NiSn2O5 (Cmcm)

The starting structure is that of FeTi2O5 (Cmcm), with Fe replaced by Ni, and Ti replaced by Sn.

Method
VASP relaxed the atoms and the lattice in PBE+U, with PBE PAW potentials (O, Ni_pv, Sn_d), a 520 eV cutoff, Gaussian smearing of 0.05 eV, U = 6.2 eV on Ni d and 6×6×2 k-points along the computed cell's own vectors. r2SCAN was run once at that geometry, with no U, from the same starting spins. The spins are collinear and spin–orbit coupling is left out, so no moment has an orbital part. An atom's moment is the part within a sphere round it, so the atoms' moments needn't add up to the cell's. In a test, such moments on V to Ni lay typically 0.2 to 0.4 μB from measured ordered moments. In a test, a search of spin orders like the one below ended with antiparallel spins for three in four known antiferromagnets, and with parallel ones for seven in eight ferromagnets.

Computing times, on virtual CPUs of a shared server
Method | k-points | Work | Runs | Total CPU time
PBE+U (VASP) | 6×6×2 | 1 cell of 16 atoms, relaxed | 5 | 1.7 h
r2SCAN (VASP) | 6×6×2 | 1 cell of 16 atoms, fixed geometry | 1 | 65 min
A total includes any relaxation, mostly from another method's geometry, and further runs for band edges, spin states, other properties or references, whose cells and meshes can differ.

The PBE+U formation energy is against the pure elements, each relaxed by the same method but with no U on Ni. It includes the fitted corrections of Wang et al. (2021) that the Materials Project uses: −0.687 eV for each O and −2.541 eV for each Ni. In a test on known compounds, such values lay typically 0.05 eV per atom from measured enthalpies, and over 0.18 in one case of ten. It doesn't show whether the crystal is stable against other compounds.

Structure
The crystal is orthorhombic (Cmcm). Its 16-atom cell in POSCAR format:
NiSn2O5
1.0
2.0207 -5.192 0
2.0207 5.192 0
0 0 10.2274
O Ni Sn
10 2 4
Direct
0.3058 0.6942 0.9329
0.6942 0.3058 0.0671
0.6942 0.3058 0.4329
0.3058 0.6942 0.5671
0.0521 0.9479 0.8849
0.9479 0.0521 0.1151
0.7679 0.2321 0.75
0.2321 0.7679 0.25
0.9479 0.0521 0.3849
0.0521 0.9479 0.6151
0.8116 0.1884 0.25
0.1884 0.8116 0.75
0.1369 0.8631 0.4325
0.8631 0.1369 0.5675
0.8631 0.1369 0.9325
0.1369 0.8631 0.0675

Spin moments in μB, in the same order of atoms:
PBE+U: −0.03 0.03 0.03 −0.03 −0.02 0.02 −0.04 0.04 0.02 −0.02 1.80 −1.80 0.01 −0.01 −0.01 0.01
r2SCAN: −0.04 0.04 0.04 −0.04 −0.03 0.03 −0.07 0.07 0.03 −0.03 1.69 −1.69 0.01 −0.01 −0.01 0.01

Results
Net spin moment of the 16-atom cell: PBE+U gives 0.00 μB, r2SCAN gives 0.00 μB
Formation energy: PBE+U gives −1.827 eV/atom
Volume: PBE+U gives 13.41 Å³ per atom

In PBE+U the state given has antiparallel spins that cancel, and a gap at the computed k-points. Its spins started with sizes of 3 μB on Ni. The crystal was first relaxed from a start with parallel spins, and one other pattern of signs was then tried at that geometry. That lay 4 meV per atom of Ni below the first state, so it was relaxed in its turn and is the one given. The first had parallel spins, with a net moment of 4.00 μB for this cell. So small a difference leaves the true order open. The relaxation kept the symmetry of the atoms and their starting spins. Any distortions of under 0.02 Å were then averaged out.